Relaxed structures: InGaP2

Biaxial strain was applied to InGaP2 in the (0001) plane. Positive strain is tensile. The atoms and the rest of the lattice relaxed, so that the only stress is the imposed one.

InGaP2 (P3m1), -1.5% biaxial strain in the (0001) plane, relaxed in r2SCAN (VASP):
{"group": "P3m1", "cell": {"a": 3.941, "c": 6.664}, "sites": [["Ga", "1a", 0, 0, 0.5019], ["In", "1c", "2/3", "1/3", 0.005], ["P", "1a", 0, 0, 0.8555], ["P", "1c", "2/3", "1/3", 0.3877]]}

InGaP2 (P3m1), -1.5% biaxial strain in the (0001) plane, relaxed in PBEsol (ABINIT):
{"group": "P3m1", "cell": {"a": 3.929, "c": 6.646}, "sites": [["Ga", "1a", 0, 0, 0.5015], ["In", "1c", "2/3", "1/3", 0.0055], ["P", "1a", 0, 0, 0.8555], ["P", "1c", "2/3", "1/3", 0.3875]]}

InGaP2 (P3m1), -0.75% biaxial strain in the (0001) plane, relaxed in r2SCAN (VASP):
{"group": "P3m1", "cell": {"a": 3.971, "c": 6.642}, "sites": [["Ga", "1a", 0, 0, 0.5014], ["In", "1c", "2/3", "1/3", 0.0038], ["P", "1a", 0, 0, 0.8566], ["P", "1c", "2/3", "1/3", 0.3882]]}

InGaP2 (P3m1), -0.75% biaxial strain in the (0001) plane, relaxed in PBEsol (ABINIT):
{"group": "P3m1", "cell": {"a": 3.959, "c": 6.621}, "sites": [["Ga", "1a", 0, 0, 0.5009], ["In", "1c", "2/3", "1/3", 0.0042], ["P", "1a", 0, 0, 0.8567], ["P", "1c", "2/3", "1/3", 0.3882]]}

InGaP2 (P3m1), +0.75% biaxial strain in the (0001) plane, relaxed in r2SCAN (VASP):
{"group": "P3m1", "cell": {"a": 4.031, "c": 6.6}, "sites": [["Ga", "1a", 0, 0, 0.5006], ["In", "1c", "2/3", "1/3", 0.0014], ["P", "1a", 0, 0, 0.8588], ["P", "1c", "2/3", "1/3", 0.3892]]}

InGaP2 (P3m1), +0.75% biaxial strain in the (0001) plane, relaxed in PBEsol (ABINIT):
{"group": "P3m1", "cell": {"a": 4.019, "c": 6.575}, "sites": [["Ga", "1a", 0, 0, 0.4998], ["In", "1c", "2/3", "1/3", 0.0018], ["P", "1a", 0, 0, 0.859], ["P", "1c", "2/3", "1/3", 0.3894]]}

InGaP2 (P3m1), +1.5% biaxial strain in the (0001) plane, relaxed in r2SCAN (VASP):
{"group": "P3m1", "cell": {"a": 4.061, "c": 6.58}, "sites": [["Ga", "1a", 0, 0, 0.5002], ["In", "1c", "2/3", "1/3", 0.0003], ["P", "1a", 0, 0, 0.8599], ["P", "1c", "2/3", "1/3", 0.3897]]}

InGaP2 (P3m1), +1.5% biaxial strain in the (0001) plane, relaxed in PBEsol (ABINIT):
{"group": "P3m1", "cell": {"a": 4.048, "c": 6.553}, "sites": [["Ga", "1a", 0, 0, 0.4994], ["In", "1c", "2/3", "1/3", 0.0005], ["P", "1a", 0, 0, 0.8601], ["P", "1c", "2/3", "1/3", 0.3899]]}

InGaP2 (P3m1), +1.5% biaxial strain in the (0001) plane, other dimensions held, relaxed in r2SCAN (VASP):
{"group": "P3m1", "cell": {"a": 4.061, "c": 6.621}, "sites": [["Ga", "1a", 0, 0, 0.5006], ["In", "1c", "2/3", "1/3", 0.0007], ["P", "1a", 0, 0, 0.8594], ["P", "1c", "2/3", "1/3", 0.3892]]}

InGaP2 (P3m1), +1.5% biaxial strain in the (0001) plane, other dimensions held, relaxed in PBEsol (ABINIT):
{"group": "P3m1", "cell": {"a": 4.048, "c": 6.598}, "sites": [["Ga", "1a", 0, 0, 0.5], ["In", "1c", "2/3", "1/3", 0.001], ["P", "1a", 0, 0, 0.8596], ["P", "1c", "2/3", "1/3", 0.3893]]}
